Relaxed structures: W3Mo

In W3Mo, every Mo atom was replaced by Ta or Re. Each began in the structure of W3Mo, and the atoms and the lattice relaxed within its symmetry.

W3Mo (P42/mmc), relaxed in PBEsol (our DFT code):
{"group": "P4_2/mmc", "cell": {"a": 5.04, "c": 4.995}, "sites": [["Mo", "2e", 0, 0, 0.25], ["W", "2c", 0, 0.5, 0], ["W", "4k", 0.2502, 0.5, 0.5]]}

W3Mo (P42/mmc), relaxed in r2SCAN (our DFT code):
{"group": "P4_2/mmc", "cell": {"a": 5.063, "c": 5.018}, "sites": [["Mo", "2e", 0, 0, 0.25], ["W", "2c", 0, 0.5, 0], ["W", "4k", 0.2503, 0.5, 0.5]]}

W3Ta (P42/mmc), relaxed in PBE (Quantum ESPRESSO):
{"group": "P4_2/mmc", "cell": {"a": 5.123, "c": 5.132}, "sites": [["Ta", "2e", 0, 0, 0.25], ["W", "2c", 0, 0.5, 0], ["W", "4k", 0.2503, 0.5, 0.5]]}

W3Ta (P42/mmc), relaxed in r2SCAN (our DFT code):
{"group": "P4_2/mmc", "cell": {"a": 5.098, "c": 5.106}, "sites": [["Ta", "2e", 0, 0, 0.25], ["W", "2c", 0, 0.5, 0], ["W", "4k", 0.2504, 0.5, 0.5]]}

W3Re (P42/mmc), relaxed in PBEsol (our DFT code):
{"group": "P4_2/mmc", "cell": {"a": 4.983, "c": 5.032}, "sites": [["Re", "2e", 0, 0, 0.25], ["W", "2c", 0, 0.5, 0], ["W", "4k", 0.25, 0.5, 0.5]]}

W3Re (P42/mmc), relaxed in r2SCAN (our DFT code):
{"group": "P4_2/mmc", "cell": {"a": 5.004, "c": 5.05}, "sites": [["Re", "2e", 0, 0, 0.25], ["W", "2c", 0, 0.5, 0], ["W", "4k", 0.2499, 0.5, 0.5]]}

W3Ta (P42/mmc), held on the lattice of W3Mo, relaxed in PBEsol (our DFT code):
{"group": "P4_2/mmc", "cell": {"a": 5.04, "c": 4.995}, "sites": [["Ta", "2e", 0, 0, 0.25], ["W", "2c", 0, 0.5, 0], ["W", "4k", 0.2503, 0.5, 0.5]]}

W3Ta (P42/mmc), held on the lattice of W3Mo, relaxed in PBE (Quantum ESPRESSO):
{"group": "P4_2/mmc", "cell": {"a": 5.087, "c": 5.041}, "sites": [["Ta", "2e", 0, 0, 0.25], ["W", "2c", 0, 0.5, 0], ["W", "4k", 0.2503, 0.5, 0.5]]}

W3Ta (P42/mmc), held on the lattice of W3Mo, relaxed in r2SCAN (our DFT code):
{"group": "P4_2/mmc", "cell": {"a": 5.063, "c": 5.018}, "sites": [["Ta", "2e", 0, 0, 0.25], ["W", "2c", 0, 0.5, 0], ["W", "4k", 0.2503, 0.5, 0.5]]}
